Relaxed structures: Ga3PSb2

The amount of Ge in Ga3PSb2 was varied, by putting it in place of one Ga atom (next to 1 P and 3 Sb) in cells of 24 and 12 atoms. In each cell the atoms and the lattice relaxed.

Ga3PSb2 (P3m1), relaxed in LDA (CP2K):
{"group": "P3m1", "cell": {"a": 4.136, "c": 10.141}, "sites": [["Ga", "1a", 0, 0, 0.6852], ["Ga", "1b", "1/3", "2/3", 0.982], ["Ga", "1c", "2/3", "1/3", 0.3343], ["P", "1a", 0, 0, 0.9161], ["Sb", "1b", "1/3", "2/3", 0.241], ["Sb", "1c", "2/3", "1/3", 0.5913]]}

Ge substituting for Ga (next to 1 P and 3 Sb) in Ga3PSb2 (P3m1), 8.33% Ge, relaxed in PBEsol (VASP):
{"group": "P3m1", "cell": {"a": 8.388, "c": 10.203}, "sites": [["Ga", "1b", "1/3", "2/3", 0.33], ["Ga", "1c", "2/3", "1/3", 0.9811], ["Ga", "3d", 0.0054, 0.5027, 0.6911], ["Ga", "3d", 0.1675, 0.3351, 0.977], ["Ga", "3d", 0.3314, 0.1657, 0.3325], ["Ge", "1a", 0, 0, 0.6849], ["P", "1a", 0, 0, 0.9166], ["P", "3d", 0.0002, 0.5001, 0.9202], ["Sb", "1b", "1/3", "2/3", 0.5893], ["Sb", "1c", "2/3", "1/3", 0.2432], ["Sb", "3d", 0.1663, 0.3325, 0.2385], ["Sb", "3d", 0.3402, 0.1701, 0.5924]]}

Ge substituting for Ga (next to 1 P and 3 Sb) in Ga3PSb2 (P3m1), 8.33% Ge, relaxed in LDA (CP2K):
{"group": "P3m1", "cell": {"a": 8.319, "c": 10.104}, "sites": [["Ga", "1b", "1/3", "2/3", 0.3296], ["Ga", "1c", "2/3", "1/3", 0.9814], ["Ga", "3d", 0.0053, 0.5026, 0.6902], ["Ga", "3d", 0.1676, 0.3351, 0.9774], ["Ga", "3d", 0.3314, 0.1657, 0.3325], ["Ge", "1a", 0, 0, 0.6848], ["P", "1a", 0, 0, 0.9166], ["P", "3d", 0.0002, 0.5001, 0.9201], ["Sb", "1b", "1/3", "2/3", 0.5892], ["Sb", "1c", "2/3", "1/3", 0.2435], ["Sb", "3d", 0.1662, 0.3324, 0.2388], ["Sb", "3d", 0.3396, 0.1698, 0.5925]]}

Ge substituting for Ga (next to 1 P and 3 Sb) in Ga3PSb2 (P3m1), 16.7% Ge, relaxed in PBEsol (VASP):
12
Lattice="2.1119 -3.658 0 -4.2239 0 0 0 0 -20.2494" pbc="T T T"
Ga 0 0 -19.978
P 0 -2.439 -19.413
Ga 0 -2.439 -17.052
Sb -2.112 -1.219 -16.115
Ga -2.112 -1.219 -13.48
Sb 0 0 -12.548
Ga 0 0 -9.894
P 0 -2.439 -9.372
Ge 0 -2.439 -7.037
Sb -2.112 -1.219 -6.024
Ga -2.112 -1.219 -3.341
Sb 0 0 -2.43

Ge substituting for Ga (next to 1 P and 3 Sb) in Ga3PSb2 (P3m1), 16.7% Ge, relaxed in r2SCAN (VASP):
12
Lattice="2.1192 -3.6706 0 -4.2384 0 0 0 0 -20.36" pbc="T T T"
Ga 0 0 -20.09
P 0 -2.447 -19.503
Ga 0 -2.447 -17.137
Sb -2.119 -1.224 -16.201
Ga -2.119 -1.224 -13.559
Sb 0 0 -12.629
Ga 0 0 -9.972
P 0 -2.447 -9.408
Ge 0 -2.447 -7.065
Sb -2.119 -1.224 -6.058
Ga -2.119 -1.224 -3.361
Sb 0 0 -2.445

Ge substituting for Ga (next to 1 P and 3 Sb) in Ga3PSb2 (P3m1), 16.7% Ge, relaxed in LDA (CP2K):
12
Lattice="2.0932 -3.6255 0 -4.1864 0 0 0 0 -20.0662" pbc="T T T"
Ga 0 0 -19.811
P 0 -2.417 -19.236
Ga 0 -2.417 -16.89
Sb -2.093 -1.208 -15.966
Ga -2.093 -1.208 -13.353
Sb 0 0 -12.432
Ga 0 0 -9.804
P 0 -2.417 -9.28
Ge 0 -2.417 -6.967
Sb -2.093 -1.208 -5.973
Ga -2.093 -1.208 -3.318
Sb 0 0 -2.417
